Relaxed structures: Ti2CrRh2CoAl2

In Ti2CrRh2CoAl2, one Rh atom in 8 (site 1 of 2) was replaced by Ru or Pt. All runs used one cell of 32 atoms, in which the atoms and the lattice relaxed.

Ti2CrRh2CoAl2 (P-4m2), spin-polarized, relaxed in r2SCAN:
{"group": "P-4m2", "cell": {"a": 4.259, "c": 6.069}, "sites": [["Al", "2g", 0, 0.5, 0.7415], ["Co", "1c", 0.5, 0.5, 0.5], ["Cr", "1a", 0, 0, 0], ["Rh", "1b", 0.5, 0.5, 0], ["Rh", "1d", 0, 0, 0.5], ["Ti", "2g", 0, 0.5, 0.2568]]}

Ti2CrRh2CoAl2 (P-4m2), spin-polarized, relaxed in PBEsol (doubtful):
{"group": "P-4m2", "cell": {"a": 4.214, "c": 5.97}, "sites": [["Al", "2g", 0, 0.5, 0.7454], ["Co", "1c", 0.5, 0.5, 0.5], ["Cr", "1a", 0, 0, 0], ["Rh", "1b", 0.5, 0.5, 0], ["Rh", "1d", 0, 0, 0.5], ["Ti", "2g", 0, 0.5, 0.2495]]}

Ru substituting for Rh (site 1 of 2) in Ti2CrRh2CoAl2 (P-4m2), 1 in 8, spin-polarized, relaxed in r2SCAN:
{"group": "I-4m2", "cell": {"a": 8.527, "c": 12.116}, "sites": [["Al", "8i", 0, 0.2489, 0.1286], ["Al", "8i", 0, 0.2504, 0.6298], ["Co", "2c", 0, 0.5, 0.25], ["Co", "2d", 0, 0.5, 0.75], ["Co", "4e", 0, 0, 0.2496], ["Cr", "8g", 0.2496, 0.2496, 0.5], ["Rh", "2b", 0, 0, 0.5], ["Rh", "4f", 0, 0.5, 0.0002], ["Rh", "8h", 0.2499, 0.2501, 0.25], ["Ru", "2a", 0, 0, 0], ["Ti", "8i", 0, 0.2481, 0.8724], ["Ti", "8i", 0, 0.25, 0.3712]]}

Ru substituting for Rh (site 1 of 2) in Ti2CrRh2CoAl2 (P-4m2), 1 in 8, spin-polarized, relaxed in PBEsol (doubtful):
{"group": "I-4m2", "cell": {"a": 8.435, "c": 11.923}, "sites": [["Al", "8i", 0, 0.2493, 0.8733], ["Al", "8i", 0, 0.2506, 0.3724], ["Co", "2c", 0, 0.5, 0.25], ["Co", "2d", 0, 0.5, 0.75], ["Co", "4e", 0, 0, 0.2504], ["Cr", "8g", 0.2497, 0.2497, 0.5], ["Rh", "2b", 0, 0, 0.5], ["Rh", "4f", 0, 0.5, 0.5001], ["Rh", "8h", 0.2498, 0.2502, 0.75], ["Ru", "2a", 0, 0, 0], ["Ti", "8i", 0, 0.2484, 0.1246], ["Ti", "8i", 0, 0.2503, 0.6254]]}

Ru substituting for Rh (site 1 of 2) in Ti2CrRh2CoAl2 (P-4m2), 1 in 8, spin-polarized, relaxed in HSE06:
{"group": "I-4m2", "cell": {"a": 8.497, "c": 12.369}, "sites": [["Al", "8i", 0, 0.2486, 0.1294], ["Al", "8i", 0, 0.2505, 0.6313], ["Co", "2c", 0, 0.5, 0.25], ["Co", "2d", 0, 0.5, 0.75], ["Co", "4e", 0, 0, 0.2489], ["Cr", "8g", 0.2491, 0.2491, 0.5], ["Rh", "2b", 0, 0, 0.5], ["Rh", "4f", 0, 0.5, 0.0005], ["Rh", "8h", 0.2496, 0.2504, 0.25], ["Ru", "2a", 0, 0, 0], ["Ti", "8i", 0, 0.2479, 0.8718], ["Ti", "8i", 0, 0.2498, 0.37]]}

Pt substituting for Rh (site 1 of 2) in Ti2CrRh2CoAl2 (P-4m2), 1 in 8, spin-polarized, relaxed in r2SCAN:
{"group": "I-4m2", "cell": {"a": 8.508, "c": 12.184}, "sites": [["Al", "8i", 0, 0.2495, 0.6285], ["Al", "8i", 0, 0.2521, 0.1305], ["Co", "2c", 0, 0.5, 0.25], ["Co", "2d", 0, 0.5, 0.75], ["Co", "4e", 0, 0, 0.2504], ["Cr", "8g", 0.2491, 0.2491, 0], ["Pt", "2a", 0, 0, 0], ["Rh", "2b", 0, 0, 0.5], ["Rh", "4f", 0, 0.5, 0.0002], ["Rh", "8h", 0.2499, 0.2501, 0.25], ["Ti", "8i", 0, 0.2499, 0.3722], ["Ti", "8i", 0, 0.2532, 0.8701]]}

Pt substituting for Rh (site 1 of 2) in Ti2CrRh2CoAl2 (P-4m2), 1 in 8, spin-polarized, relaxed in PBEsol (doubtful):
{"group": "I-4m2", "cell": {"a": 8.434, "c": 11.96}, "sites": [["Al", "8i", 0, 0.2492, 0.6267], ["Al", "8i", 0, 0.2522, 0.1286], ["Co", "2c", 0, 0.5, 0.25], ["Co", "2d", 0, 0.5, 0.75], ["Co", "4e", 0, 0, 0.2499], ["Cr", "8g", 0.2492, 0.2492, 0], ["Pt", "2a", 0, 0, 0], ["Rh", "2b", 0, 0, 0.5], ["Rh", "4f", 0, 0.5, 0.5001], ["Rh", "8h", 0.2499, 0.2501, 0.75], ["Ti", "8i", 0, 0.2498, 0.3759], ["Ti", "8i", 0, 0.2533, 0.8739]]}
